Relaxed structures: MgZn2O3

In MgZn2O3, one Mg atom in 6 (site 1 of 2) was replaced by Li, Y or La. All runs used one cell of 36 atoms, in which the atoms and the lattice relaxed.

Li substituting for Mg (site 1 of 2) in MgZn2O3 (P3m1), 1 in 6, spin-polarized, relaxed in r2SCAN (VASP):
{"group": "P31m", "cell": {"a": 5.63, "c": 15.409}, "sites": [["Li", "1a", 0, 0, 0.8315], ["Mg", "2b", "1/3", "2/3", 0.8335], ["Mg", "3c", 0, 0.6686, 0.6728], ["O", "1a", 0, 0, 0.0401], ["O", "1a", 0, 0, 0.3749], ["O", "1a", 0, 0, 0.7016], ["O", "2b", "1/3", "2/3", 0.0376], ["O", "2b", "1/3", "2/3", 0.3743], ["O", "2b", "1/3", "2/3", 0.7054], ["O", "3c", 0, 0.6638, 0.8693], ["O", "3c", 0, 0.6651, 0.5414], ["O", "3c", 0, 0.6658, 0.2067], ["Zn", "1a", 0, 0, 0.1671], ["Zn", "1a", 0, 0, 0.5062], ["Zn", "2b", "1/3", "2/3", 0.1648], ["Zn", "2b", "1/3", "2/3", 0.5044], ["Zn", "3c", 0, 0.6668, 0.3358], ["Zn", "3c", 0, 0.6713, 0.9928]]}

Li substituting for Mg (site 1 of 2) in MgZn2O3 (P3m1), 1 in 6, spin-polarized, relaxed in PBEsol (Quantum ESPRESSO):
{"group": "P31m", "cell": {"a": 5.617, "c": 15.441}, "sites": [["Li", "1a", 0, 0, 0.168], ["Mg", "2b", "1/3", "2/3", 0.166], ["Mg", "3c", 0, 0.6689, 0.328], ["O", "1a", 0, 0, 0.2975], ["O", "1a", 0, 0, 0.6254], ["O", "1a", 0, 0, 0.9596], ["O", "2b", "1/3", "2/3", 0.2943], ["O", "2b", "1/3", "2/3", 0.6262], ["O", "2b", "1/3", "2/3", 0.9615], ["O", "3c", 0, 0.6653, 0.4596], ["O", "3c", 0, 0.6656, 0.1295], ["O", "3c", 0, 0.666, 0.7931], ["Zn", "1a", 0, 0, 0.495], ["Zn", "1a", 0, 0, 0.8332], ["Zn", "2b", "1/3", "2/3", 0.4967], ["Zn", "2b", "1/3", "2/3", 0.8348], ["Zn", "3c", 0, 0.667, 0.6647], ["Zn", "3c", 0, 0.6707, 0.0065]]}

Y substituting for Mg (site 1 of 2) in MgZn2O3 (P3m1), 1 in 6, relaxed in r2SCAN (VASP):
{"group": "P31m", "cell": {"a": 5.74, "c": 15.447}, "sites": [["Mg", "2b", "1/3", "2/3", 0.8311], ["Mg", "3c", 0, 0.6658, 0.665], ["O", "1a", 0, 0, 0.0177], ["O", "1a", 0, 0, 0.3697], ["O", "1a", 0, 0, 0.7108], ["O", "2b", "1/3", "2/3", 0.0422], ["O", "2b", "1/3", "2/3", 0.3688], ["O", "2b", "1/3", "2/3", 0.7046], ["O", "3c", 0, 0.6299, 0.8731], ["O", "3c", 0, 0.6674, 0.5384], ["O", "3c", 0, 0.6716, 0.2025], ["Y", "1a", 0, 0, 0.8549], ["Zn", "1a", 0, 0, 0.1661], ["Zn", "1a", 0, 0, 0.4979], ["Zn", "2b", "1/3", "2/3", 0.1735], ["Zn", "2b", "1/3", "2/3", 0.498], ["Zn", "3c", 0, 0.6507, 0.0087], ["Zn", "3c", 0, 0.6679, 0.3339]]}

Y substituting for Mg (site 1 of 2) in MgZn2O3 (P3m1), 1 in 6, relaxed in PBEsol (Quantum ESPRESSO):
{"group": "P31m", "cell": {"a": 5.732, "c": 15.41}, "sites": [["Mg", "2b", "1/3", "2/3", 0.8317], ["Mg", "3c", 0, 0.3339, 0.665], ["O", "1a", 0, 0, 0.0194], ["O", "1a", 0, 0, 0.3695], ["O", "1a", 0, 0, 0.7121], ["O", "2b", "1/3", "2/3", 0.0424], ["O", "2b", "1/3", "2/3", 0.3682], ["O", "2b", "1/3", "2/3", 0.7048], ["O", "3c", 0, 0.3279, 0.202], ["O", "3c", 0, 0.3327, 0.5376], ["O", "3c", 0, 0.3681, 0.874], ["Y", "1a", 0, 0, 0.8555], ["Zn", "1a", 0, 0, 0.1643], ["Zn", "1a", 0, 0, 0.4978], ["Zn", "2b", "1/3", "2/3", 0.1738], ["Zn", "2b", "1/3", "2/3", 0.4975], ["Zn", "3c", 0, 0.3312, 0.3334], ["Zn", "3c", 0, 0.3493, 0.009]]}

La substituting for Mg (site 1 of 2) in MgZn2O3 (P3m1), 1 in 6, relaxed in r2SCAN (VASP):
{"group": "P31m", "cell": {"a": 5.748, "c": 15.603}, "sites": [["La", "1a", 0, 0, 0.8551], ["Mg", "2b", "1/3", "2/3", 0.8298], ["Mg", "3c", 0, 0.6638, 0.6615], ["O", "1a", 0, 0, 0.0229], ["O", "1a", 0, 0, 0.3707], ["O", "1a", 0, 0, 0.7032], ["O", "2b", "1/3", "2/3", 0.0456], ["O", "2b", "1/3", "2/3", 0.3678], ["O", "2b", "1/3", "2/3", 0.7041], ["O", "3c", 0, 0.6078, 0.8767], ["O", "3c", 0, 0.6653, 0.5364], ["O", "3c", 0, 0.6723, 0.2037], ["Zn", "1a", 0, 0, 0.1653], ["Zn", "1a", 0, 0, 0.4978], ["Zn", "2b", "1/3", "2/3", 0.1753], ["Zn", "2b", "1/3", "2/3", 0.4952], ["Zn", "3c", 0, 0.6461, 0.0106], ["Zn", "3c", 0, 0.6694, 0.3334]]}

La substituting for Mg (site 1 of 2) in MgZn2O3 (P3m1), 1 in 6, relaxed in PBEsol (Quantum ESPRESSO):
{"group": "P31m", "cell": {"a": 5.739, "c": 15.57}, "sites": [["La", "1a", 0, 0, 0.1439], ["Mg", "2b", "1/3", "2/3", 0.1702], ["Mg", "3c", 0, 0.6646, 0.3387], ["O", "1a", 0, 0, 0.2953], ["O", "1a", 0, 0, 0.63], ["O", "1a", 0, 0, 0.9763], ["O", "2b", "1/3", "2/3", 0.2962], ["O", "2b", "1/3", "2/3", 0.6325], ["O", "2b", "1/3", "2/3", 0.9541], ["O", "3c", 0, 0.6091, 0.1225], ["O", "3c", 0, 0.6658, 0.4645], ["O", "3c", 0, 0.6725, 0.7964], ["Zn", "1a", 0, 0, 0.503], ["Zn", "1a", 0, 0, 0.8352], ["Zn", "2b", "1/3", "2/3", 0.5049], ["Zn", "2b", "1/3", "2/3", 0.8243], ["Zn", "3c", 0, 0.6466, 0.9892], ["Zn", "3c", 0, 0.6696, 0.6668]]}
